Orthorhombic TlHg3O2 from first principles

This crystal was derived from InCu3O2 (Pmma; itself made from Cu2O by substitution) by replacing Cu by Hg, then replacing In by Tl.

PBE: plane-wave DFT (VASP), gave the structure
MACE-MPA-0: machine-learned potential, relaxed for itself

Computing times, on virtual CPUs of a shared server
Method | k-points | One run
PBE (VASP) | 5×5×5 | 5.3 min on 2 CPUs
MACE-MPA-0 | n/a | under 1 s on 1 CPU
One run is the wall time to compute the 12-atom cell from scratch, at fixed geometry with those k-points, plus any analysis of its bands, orbitals and charges, which differs between methods.

A machine-learned potential finds that this structure, once disturbed, distorts and gains at least 148 meV per atom. The density of states is a broadened average over interpolated bands, and can be 20% or more from the value at the Fermi level itself.

The crystal is orthorhombic, Pmma (No. 51), with a = 8.076 Å, b = 6.437 Å, c = 6.453 Å. Its sites are O 2f (1/4, 1/2, 0.095), 2e (1/4, 0, 0.383); Hg 2d (0, 1/2, 1/2), 4k (3/4, 0.204, 0.023); Tl 2c (0, 0, 1/2).

Property | Method and value
Formation energy (eV/atom) | PBE gives −0.059, MACE-MPA-0 gives −0.137
Volume per atom (Å³) | PBE gives 27.95, MACE-MPA-0 gives 22.94
Density of states within 0.4 eV of E_F (states/eV per atom) | PBE gives 0.12

It has no band gap in PBE, and the states at the Fermi level are mainly O p and Tl s. Local-orbital LDA in the program CP2K has no result, as its relaxation didn't settle in 14 steps. Local-orbital PBE in the program SIESTA has no result, as it relaxes the parent to another structure.

At 0 K, MACE-MPA-0 finds it unstable, with imaginary vibration at the zone centre (down to 211i cm⁻¹).